Computed properties of TaVCo2 (P4/mmm)

This crystal was built from TaVRu2 (P4/mmm; itself made from VRu by substitution) by replacing Ru by Co.

Method
VASP relaxed the cell in PBEsol, with PBE PAW potentials (V_sv, Co, Ta_pv), a 500 eV cutoff, Gaussian smearing of 0.1 eV. That geometry also served for all-electron PBE (FLEUR). A copy was also relaxed with the machine-learned potential PET-OMat-S.

Computing times, on virtual CPUs of a shared server
Method | k-points | One run
PBEsol (VASP) | 13×13×6 | not given
PBE (FLEUR) | 13×13×6 | 9.3 min on 2 CPUs
PET-OMat-S | n/a | under 1 s on 1 CPU
One run is the wall time to compute the 4-atom cell from scratch, at fixed geometry with those k-points, plus any analysis of its bands, orbitals and charges, which differs between methods.

The density of states is a broadened average over interpolated bands, and can be 20% or more from the value at the Fermi level itself. The Fermi velocity is from interpolated bands, which at times puts it 10 to 20% too low. The spins were started parallel, and another order may lie lower.

Structure
The crystal is tetragonal (P4/mmm). Its primitive cell in extended XYZ format, in Å:
4
Lattice="2.788 0 0 0 2.788 0 0 0 6.4479" pbc="T T T"
V 1.394 1.394 3.224
Co 0 0 4.577
Co 0 0 1.871
Ta 1.394 1.394 0

Stability
At 0 K, PET-OMat-S finds no imaginary vibration in a supercell of 16 atoms.

Properties
Property | PBEsol | PET-OMat-S | PBE
Formation energy (eV/atom) | −0.165 | −0.136 | n/a
Spin moment per atom (μB) | 0.17 | n/a | 0.20
Volume per atom (Å³) | 12.53 | 13.07 | n/a
Bulk modulus (GPa) | n/a | 190 | n/a
Density of states at E_F (states/eV per atom) | 1.04 | n/a | 0.95
Mean Fermi velocity (10⁵ m/s) | 2.5 | n/a | 2.6

It has no band gap in PBEsol, and the states at the Fermi level are mainly Co d and V d.